Crystal record: Cu2MnN2 (P-3m1)

This crystal was built from Li2MnN2 (P-3m1) by replacing Li by Cu.

Method
Structure relaxed by PBEsol in a DFT program. Relaxed separately: the machine-learned potential SevenNet-l3i5 and r2SCAN.

Computing times, on virtual CPUs of a shared Intel Xeon (Granite Rapids) server
Method | k-points | One run
PBEsol | 14×14×7 | 3 min on 1 CPU
r2SCAN | 14×14×7 | 79 s on 2 CPUs
HSE06 | 8×8×4 | 85 s on 4 CPUs
SevenNet-l3i5 | n/a | under 1 s on 1 CPU
One run is the wall time to compute the 5-atom cell from scratch, at fixed geometry with those k-points, plus any analysis of its bands, orbitals and charges, which differs between methods.

The cell's proportions changed by 31% as it relaxed. A machine-learned potential finds that this structure, once disturbed, distorts and gains at least 68 meV per atom. The formation energy's elemental references include antiferromagnetic fcc Mn. Bulk Cu2MnN2 was computed with parallel spins. At its relaxed geometry under PBEsol, the lower of two antiparallel starts ends within 15 meV per magnetic atom, so the true order is left open.

Structure
The crystal is trigonal (P-3m1). Its primitive cell in JSON:
{"lattice_angstrom": [[2.8544, 0.0, 0.0], [-1.4272, 2.472, 0.0], [0.0, 0.0, 6.6644]], "species": ["Cu", "Cu", "N", "N", "Mn"], "fractional": [[0.6667, 0.3333, 0.3554], [0.3333, 0.6667, 0.6446], [0.6667, 0.3333, 0.8383], [0.3333, 0.6667, 0.1617], [0.0, 0.0, 0.0]]}

Properties
Property | Method and value
Formation energy (eV/atom) | PBEsol gives 0.171, SevenNet-l3i5 gives 0.251, r2SCAN gives 0.094
Spin moment per atom (μB) | PBEsol gives 0.55, r2SCAN gives 0.57
Volume per atom (Å³) | PBEsol gives 9.40, SevenNet-l3i5 gives 9.87, r2SCAN gives 9.64
Bulk modulus (GPa) | SevenNet-l3i5 gives 216

It has no band gap in PBEsol, and the states at the Fermi level are mainly N p, Cu d and Mn d.

Stability
At 0 K, PBEsol finds no imaginary vibration at the zone centre, though SevenNet-l3i5 finds it unstable, with imaginary vibration at the zone centre (down to 92i cm⁻¹). In PBEsol it is unstable against its elements.